Tetragonal Fe8Li3ZnGe4 from first principles

Fe8Li3ZnGe4 was derived from Co2ZnGe (P4/mmm) by replacing 75% of the Zn by Li in an ordered pattern, then replacing Co by Fe.

Method
The DFT code relaxed the cell in PBEsol, with the DFT code's soft PAW datasets, plane waves to 420 eV, Gaussian smearing of 0.1 eV. A copy was also relaxed with the machine-learned potential MACE-MPA-0 and r2SCAN.

Computing times, on virtual CPUs of a shared AMD EPYC server
Method | k-points | One run
PBEsol | 6×6×6 | 97 s on 1 CPU
r2SCAN | 6×6×6 | 67 s on 2 CPUs
HSE06 | 6×6×6 | 2.1 min on 16 CPUs
MACE-MPA-0 | n/a | under 1 s on 1 CPU
PBEsol+DMFT (w2dynamics) | 6×6×6 | not given
One run is the wall time to compute the 16-atom cell from scratch, at fixed geometry with those k-points, plus any analysis of its bands, orbitals and charges, which differs between methods. DMFT's k-points and times are for primitive cells, which can have fewer atoms, and one run covers its bands and all the iterations of its loop.

A machine-learned potential finds that this structure, once disturbed, distorts and gains at least 46 meV per atom. The density of states is a broadened average over interpolated bands, and can be 20% or more from the value at the Fermi level itself. The spins were started parallel, and another order may lie lower. A review of the runs doubts the spin moment per atom, density of states, formation energy and volume per atom from r2SCAN, as this method may have relaxed the cell to another structure than the given one. A review of the runs doubts the spin moment per atom, density of states and formation energy from HSE06, as the run may have ended in a false, metastable or unconverged electronic or spin state.

Properties
Method | Formation energy (eV/atom) | Spin moment per atom (μB) | Volume per atom (Å³) | Density of states within 0.4 eV of E_F (states/eV per atom)
PBEsol | 0.096 | 0.87 | 11.95 | 0.89
MACE-MPA-0 | 0.099 | n/a | 12.41 | n/a
r2SCAN | n/a | 1.34 | n/a | 0.49

It has no band gap in PBEsol, and the states at the Fermi level are mainly Fe d. Dynamical mean-field theory (PBEsol+DMFT in w2dynamics; U = 6.6 eV and J = 0.82 eV on Fe d) describes the paramagnet at 600 K. Such results depend on U and J. The paramagnet is a metal whose quasiparticles are damped, so its mass enhancement is rough. It has a mass enhancement of 3.3 and unscreened d moments of up to 1.3 μB.

Stability
At 0 K, PBEsol finds it unstable, with imaginary vibration at the zone centre (down to 55i cm⁻¹), though r2SCAN finds no imaginary vibration at the zone centre. In PBEsol it is unstable against its elements.

Structure
The crystal is tetragonal (I4/mmm). Its primitive cell in POSCAR format:
Fe8Li3ZnGe4
1.0
0 6.0539 0
-6.0539 0 0
3.027 3.027 5.2188
Fe Li Zn Ge
8 3 1 4
Direct
0.8596 0.1404 0.2696
0.8596 0.6292 0.2696
0.3708 0.1404 0.2696
0.3708 0.6292 0.2696
0.6404 0.3596 0.7304
0.6404 0.8708 0.7304
0.1292 0.3596 0.7304
0.1292 0.8708 0.7304
0.25 0.75 0
0.25 0.25 0
0.75 0.75 0
0.75 0.25 0
0.0121 0.9879 0.4759
0 0.5 0.5
0.5 0 0.5
0.4879 0.5121 0.5241